Relaxed structures: TiNb2TaC4

One point defect at a time was put into TiNb2TaC4: C vacancy (next to 2 Nb, 2 Ta and 2 Ti); C vacancy (next to 4 Nb and 2 Ta). The perfect cell has 32 atoms. Its lattice was held, and the atoms relaxed.

A neutral C vacancy (next to 2 Nb, 2 Ta and 2 Ti) in TiNb2TaC4 (P4/mmm), 32-atom cell, relaxed in r2SCAN:
{"group": "Immm", "cell": {"a": 8.884, "b": 8.884, "c": 8.886}, "sites": [["C", "2a", 0, 0, 0], ["C", "2c", 0, 0, 0.5], ["C", "2d", 0, 0.5, 0], ["C", "8l", 0, 0.2517, 0.2526], ["C", "8m", 0.2483, 0.5, 0.2518], ["C", "8n", 0.2481, 0.2515, 0.5], ["Nb", "4i", 0, 0, 0.2492], ["Nb", "4j", 0, 0.5, 0.237], ["Nb", "8k", 0.25, 0.25, 0.25], ["Ta", "4e", 0.2356, 0, 0], ["Ta", "4f", 0.249, 0.5, 0], ["Ti", "4g", 0, 0.2507, 0], ["Ti", "4h", 0, 0.237, 0.5]]}

A neutral C vacancy (next to 2 Nb, 2 Ta and 2 Ti) in TiNb2TaC4 (P4/mmm), 32-atom cell, relaxed in PBEsol:
{"group": "Immm", "cell": {"a": 8.825, "b": 8.825, "c": 8.827}, "sites": [["C", "2a", 0, 0, 0], ["C", "2c", 0, 0, 0.5], ["C", "2d", 0, 0.5, 0], ["C", "8l", 0, 0.2517, 0.2524], ["C", "8m", 0.2483, 0.5, 0.2518], ["C", "8n", 0.248, 0.2514, 0.5], ["Nb", "4i", 0, 0, 0.2494], ["Nb", "4j", 0, 0.5, 0.2375], ["Nb", "8k", 0.25, 0.25, 0.25], ["Ta", "4e", 0.2366, 0, 0], ["Ta", "4f", 0.2492, 0.5, 0], ["Ti", "4g", 0, 0.2505, 0], ["Ti", "4h", 0, 0.2372, 0.5]]}

A neutral C vacancy (next to 4 Nb and 2 Ta) in TiNb2TaC4 (P4/mmm), 32-atom cell, relaxed in r2SCAN:
{"group": "I4/mmm", "cell": {"a": 8.884, "c": 8.886}, "sites": [["C", "2b", 0, 0, 0.5], ["C", "4c", 0, 0.5, 0], ["C", "8h", 0.248, 0.248, 0], ["C", "16n", 0, 0.2483, 0.2484], ["Nb", "8i", 0, 0.2617, 0], ["Nb", "8j", 0, 0.2503, 0.5], ["Ta", "4d", 0, 0.5, 0.25], ["Ta", "4e", 0, 0, 0.2632], ["Ti", "8f", 0.25, 0.25, 0.25]]}

A neutral C vacancy (next to 4 Nb and 2 Ta) in TiNb2TaC4 (P4/mmm), 32-atom cell, relaxed in PBEsol:
{"group": "I4/mmm", "cell": {"a": 8.825, "c": 8.827}, "sites": [["C", "2b", 0, 0, 0.5], ["C", "4c", 0, 0.5, 0], ["C", "8h", 0.248, 0.248, 0], ["C", "16n", 0, 0.2483, 0.2484], ["Nb", "8i", 0, 0.2613, 0], ["Nb", "8j", 0, 0.2502, 0.5], ["Ta", "4d", 0, 0.5, 0.25], ["Ta", "4e", 0, 0, 0.2623], ["Ti", "8f", 0.25, 0.25, 0.25]]}
